Crystal record: Mg4Zr4NiPd7 (Cm)

This crystal was built from MgZrPd2 (P63/mmc) by replacing 12.5% of the Pd by Pt in an ordered pattern, then replacing Pt by Ni.

r2SCAN: meta-GGA DFT, gave the structure
HSE06: hybrid DFT, relaxed for itself
SevenNet-0: machine-learned potential, relaxed for itself

Computing times, on virtual CPUs of a shared AMD EPYC server
Method | k-points | One run
r2SCAN | 8×5×8 | 3.7 min on 4 CPUs
r2SCAN (second run) | 8×5×8 | 5.1 min on 6 CPUs
HSE06 | 8×5×8 | 4.8 min on 16 CPUs
SevenNet-0 | n/a | under 1 s on 1 CPU
One run is the wall time to compute the 16-atom cell from scratch, at fixed geometry with those k-points, plus any analysis of its bands, orbitals and charges, which differs between methods.

The properties listed below are for a state with no moment on Ni. HSE06 tends to make a metal's bands too wide and its moments too large, so a GGA is often nearer to measurement. The density of states is a broadened average over interpolated bands, and can be 20% or more from the value at the Fermi level itself.

The crystal is monoclinic (Cm). Its primitive cell in fractional coordinates:
a, b, c = 4.373, 7.573, 9.543 Å; α, β, γ = 113.23°, 103.24°, 90°
Mg 0.9995 0.9995 0.999
Mg 0.5016 0.5006 0.0032
Mg 0.7483 0.7523 0.4966
Mg 0.2468 0.2442 0.4936
Zr 0.8711 0.2053 0.7423
Zr 0.3746 0.707 0.7492
Zr 0.1282 0.8027 0.2563
Zr 0.6266 0.285 0.2532
Ni 0.7061 0.0417 0.4122
Pd 0.2058 0.5398 0.4115
Pd 0.2932 0.9631 0.5863
Pd 0.7938 0.4571 0.5876
Pd 0.4549 0.1198 0.9098
Pd 0.9559 0.6234 0.9118
Pd 0.549 0.8814 0.098
Pd 0.0446 0.3771 0.0893

At 0 K, SevenNet-0 finds no imaginary vibration in a supercell of 32 atoms.

Formation energy (eV/atom): r2SCAN gives −0.613, HSE06 gives −0.704, SevenNet-0 gives −0.606
Volume per atom (Å³): r2SCAN gives 17.58, HSE06 gives 17.54, SevenNet-0 gives 18.09
Bulk modulus (GPa): SevenNet-0 gives 118
Density of states within 0.4 eV of E_F (states/eV per atom): r2SCAN gives 0.60, HSE06 gives 0.52

It has no band gap in r2SCAN. It has none in HSE06 either. The force field EAM has no result, as it relaxes the crystal to another structure.